Relaxed structures: YZrSb

In YZrSb, a fraction x of the Zr atoms was replaced by Hf. Every composition used one cell of 12 atoms with 4 of these sites, and the atoms and the lattice relaxed.

YZrSb (I4/mmm), relaxed in GAM (VASP):
{"group": "I4/mmm", "cell": {"a": 4.291, "c": 16.584}, "sites": [["Sb", "4e", 0, 0, 0.3689], ["Y", "4e", 0, 0, 0.1753], ["Zr", "4c", 0, 0.5, 0]]}

YZrSb (I4/mmm), relaxed in r2SCAN+rVV10 (our DFT code):
{"group": "I4/mmm", "cell": {"a": 4.258, "c": 16.606}, "sites": [["Sb", "4e", 0, 0, 0.3672], ["Y", "4e", 0, 0, 0.1769], ["Zr", "4c", 0, 0.5, 0]]}

YZrSb (I4/mmm), relaxed in HSE06 (our DFT code):
{"group": "I4/mmm", "cell": {"a": 4.269, "c": 16.596}, "sites": [["Sb", "4e", 0, 0, 0.3682], ["Y", "4e", 0, 0, 0.1767], ["Zr", "4c", 0, 0.5, 0]]}

YZrSb (I4/mmm), relaxed in HSE12s (our DFT code):
{"group": "I4/mmm", "cell": {"a": 4.276, "c": 16.581}, "sites": [["Sb", "4e", 0, 0, 0.3684], ["Y", "4e", 0, 0, 0.1765], ["Zr", "4c", 0, 0.5, 0]]}

YZrSb (I4/mmm), relaxed in WC (SIESTA):
{"group": "I4/mmm", "cell": {"a": 4.227, "c": 16.512}, "sites": [["Sb", "4e", 0, 0, 0.366], ["Y", "4e", 0, 0, 0.1768], ["Zr", "4c", 0, 0.5, 0]]}

Y4HfZr3Sb4 (C2/m), relaxed in PBEsol (our DFT code):
{"group": "C2/m", "cell": {"a": 5.955, "b": 16.445, "c": 5.954, "beta": 90.15}, "sites": [["Hf", "2c", 0, 0, 0.5], ["Sb", "8j", 0.2488, 0.1326, 0.7488], ["Y", "8j", 0.249, 0.3229, 0.7508], ["Zr", "2a", 0, 0, 0], ["Zr", "2b", 0, 0.5, 0], ["Zr", "2d", 0, 0.5, 0.5]]}

Y4HfZr3Sb4 (C2/m), relaxed in GAM (VASP):
{"group": "C2/m", "cell": {"a": 6.061, "b": 16.552, "c": 6.06, "beta": 90.11}, "sites": [["Hf", "2c", 0, 0, 0.5], ["Sb", "8j", 0.2488, 0.1309, 0.7489], ["Y", "8j", 0.2493, 0.3249, 0.7504], ["Zr", "2a", 0, 0, 0], ["Zr", "2b", 0, 0.5, 0], ["Zr", "2d", 0, 0.5, 0.5]]}

Y4HfZr3Sb4 (C2/m), relaxed in r2SCAN+rVV10 (our DFT code):
{"group": "C2/m", "cell": {"a": 6.019, "b": 16.573, "c": 6.019, "beta": 90.18}, "sites": [["Hf", "2b", 0, 0.5, 0], ["Sb", "8j", 0.2486, 0.3676, 0.2485], ["Y", "8j", 0.249, 0.1767, 0.251], ["Zr", "2a", 0, 0, 0], ["Zr", "2c", 0, 0, 0.5], ["Zr", "2d", 0, 0.5, 0.5]]}

Y4HfZr3Sb4 (C2/m), relaxed in HSE06 (our DFT code):
{"group": "C2/m", "cell": {"a": 6.034, "b": 16.576, "c": 6.034, "beta": 90.02}, "sites": [["Hf", "2b", 0, 0.5, 0], ["Sb", "8j", 0.2491, 0.3684, 0.2492], ["Y", "8j", 0.2493, 0.1766, 0.2505], ["Zr", "2a", 0, 0, 0], ["Zr", "2c", 0, 0, 0.5], ["Zr", "2d", 0, 0.5, 0.5]]}

Y2HfZrSb2 (Immm), relaxed in r2SCAN (our DFT code):
{"group": "Immm", "cell": {"a": 4.253, "b": 4.289, "c": 16.592}, "sites": [["Hf", "2d", 0, 0.5, 0], ["Sb", "4i", 0, 0, 0.3683], ["Y", "4i", 0, 0, 0.1763], ["Zr", "2b", 0, 0.5, 0.5]]}

Y2HfZrSb2 (Immm), relaxed in PBEsol (our DFT code):
{"group": "Immm", "cell": {"a": 4.195, "b": 4.224, "c": 16.42}, "sites": [["Hf", "2d", 0, 0.5, 0], ["Sb", "4i", 0, 0, 0.3678], ["Y", "4i", 0, 0, 0.177], ["Zr", "2b", 0, 0.5, 0.5]]}

Y2HfZrSb2 (Immm), relaxed in GAM (VASP):
{"group": "Immm", "cell": {"a": 4.267, "b": 4.293, "c": 16.518}, "sites": [["Hf", "2d", 0, 0.5, 0], ["Sb", "4i", 0, 0, 0.3693], ["Y", "4i", 0, 0, 0.1749], ["Zr", "2b", 0, 0.5, 0.5]]}

Y2HfZrSb2 (Immm), relaxed in r2SCAN+rVV10 (our DFT code):
{"group": "Immm", "cell": {"a": 4.236, "b": 4.272, "c": 16.538}, "sites": [["Hf", "2d", 0, 0.5, 0], ["Sb", "4i", 0, 0, 0.3682], ["Y", "4i", 0, 0, 0.1765], ["Zr", "2b", 0, 0.5, 0.5]]}

Y2HfZrSb2 (Immm), relaxed in HSE06 (our DFT code):
{"group": "Immm", "cell": {"a": 4.256, "b": 4.273, "c": 16.552}, "sites": [["Hf", "2d", 0, 0.5, 0], ["Sb", "4i", 0, 0, 0.3687], ["Y", "4i", 0, 0, 0.1765], ["Zr", "2b", 0, 0.5, 0.5]]}

Y2HfZrSb2 (Immm), relaxed in HSE12s (our DFT code):
{"group": "Immm", "cell": {"a": 4.261, "b": 4.281, "c": 16.54}, "sites": [["Hf", "2d", 0, 0.5, 0], ["Sb", "4i", 0, 0, 0.3689], ["Y", "4i", 0, 0, 0.1764], ["Zr", "2b", 0, 0.5, 0.5]]}

Y2HfZrSb2 (Immm), relaxed in WC (SIESTA):
{"group": "Immm", "cell": {"a": 4.202, "b": 4.241, "c": 16.472}, "sites": [["Hf", "2d", 0, 0.5, 0], ["Sb", "4i", 0, 0, 0.3669], ["Y", "4i", 0, 0, 0.1767], ["Zr", "2b", 0, 0.5, 0.5]]}

Y4Hf3ZrSb4 (C2/m), relaxed in PBEsol (our DFT code):
{"group": "C2/m", "cell": {"a": 5.951, "b": 16.397, "c": 5.95, "beta": 90.25}, "sites": [["Hf", "2a", 0, 0, 0], ["Hf", "2b", 0, 0.5, 0], ["Hf", "2c", 0, 0, 0.5], ["Sb", "8j", 0.2489, 0.1319, 0.7512], ["Y", "8j", 0.2491, 0.3232, 0.7492], ["Zr", "2d", 0, 0.5, 0.5]]}

Y4Hf3ZrSb4 (C2/m), relaxed in GAM (VASP):
{"group": "C2/m", "cell": {"a": 6.045, "b": 16.485, "c": 6.044, "beta": 90.23}, "sites": [["Hf", "2b", 0, 0.5, 0], ["Hf", "2c", 0, 0, 0.5], ["Hf", "2d", 0, 0.5, 0.5], ["Sb", "8j", 0.2488, 0.3695, 0.251], ["Y", "8j", 0.2494, 0.1747, 0.2497], ["Zr", "2a", 0, 0, 0]]}

Y4Hf3ZrSb4 (C2/m), relaxed in r2SCAN+rVV10 (our DFT code):
{"group": "C2/m", "cell": {"a": 6.008, "b": 16.51, "c": 6.008, "beta": 90.32}, "sites": [["Hf", "2a", 0, 0, 0], ["Hf", "2b", 0, 0.5, 0], ["Hf", "2c", 0, 0, 0.5], ["Sb", "8j", 0.2487, 0.1315, 0.7513], ["Y", "8j", 0.2491, 0.3235, 0.7493], ["Zr", "2d", 0, 0.5, 0.5]]}

Y4Hf3ZrSb4 (C2/m), relaxed in HSE06 (our DFT code):
{"group": "C2/m", "cell": {"a": 6.024, "b": 16.533, "c": 6.025, "beta": 90.22}, "sites": [["Hf", "2b", 0, 0.5, 0], ["Hf", "2c", 0, 0, 0.5], ["Hf", "2d", 0, 0.5, 0.5], ["Sb", "8j", 0.2491, 0.3689, 0.2507], ["Y", "8j", 0.2493, 0.1765, 0.2497], ["Zr", "2a", 0, 0, 0]]}

YHfSb (I4/mmm), relaxed in r2SCAN (our DFT code):
{"group": "I4/mmm", "cell": {"a": 4.26, "c": 16.534}, "sites": [["Hf", "4c", 0, 0.5, 0], ["Sb", "4e", 0, 0, 0.369], ["Y", "4e", 0, 0, 0.1762]]}

YHfSb (I4/mmm), relaxed in PBEsol (our DFT code):
{"group": "I4/mmm", "cell": {"a": 4.205, "c": 16.374}, "sites": [["Hf", "4c", 0, 0.5, 0], ["Sb", "4e", 0, 0, 0.3685], ["Y", "4e", 0, 0, 0.1767]]}

YHfSb (started in I4/mmm), relaxed in GAM (VASP):
{"group": "Fmmm", "cell": {"a": 6.036, "b": 6.037, "c": 16.451}, "sites": [["Hf", "8e", 0.25, 0.25, 0], ["Sb", "8i", 0, 0, 0.3698], ["Y", "8i", 0, 0, 0.1746]]}

YHfSb (I4/mmm), relaxed in r2SCAN+rVV10 (our DFT code):
{"group": "I4/mmm", "cell": {"a": 4.242, "c": 16.48}, "sites": [["Hf", "4c", 0, 0.5, 0], ["Sb", "4e", 0, 0, 0.369], ["Y", "4e", 0, 0, 0.1765]]}

YHfSb (I4/mmm), relaxed in HSE06 (our DFT code):
{"group": "I4/mmm", "cell": {"a": 4.256, "c": 16.51}, "sites": [["Hf", "4c", 0, 0.5, 0], ["Sb", "4e", 0, 0, 0.3691], ["Y", "4e", 0, 0, 0.1765]]}

YHfSb (I4/mmm), relaxed in HSE12s (our DFT code):
{"group": "I4/mmm", "cell": {"a": 4.264, "c": 16.496}, "sites": [["Hf", "4c", 0, 0.5, 0], ["Sb", "4e", 0, 0, 0.3693], ["Y", "4e", 0, 0, 0.1764]]}

YHfSb (I4/mmm), relaxed in WC (SIESTA):
{"group": "I4/mmm", "cell": {"a": 4.215, "c": 16.433}, "sites": [["Hf", "4c", 0, 0.5, 0], ["Sb", "4e", 0, 0, 0.3678], ["Y", "4e", 0, 0, 0.1767]]}
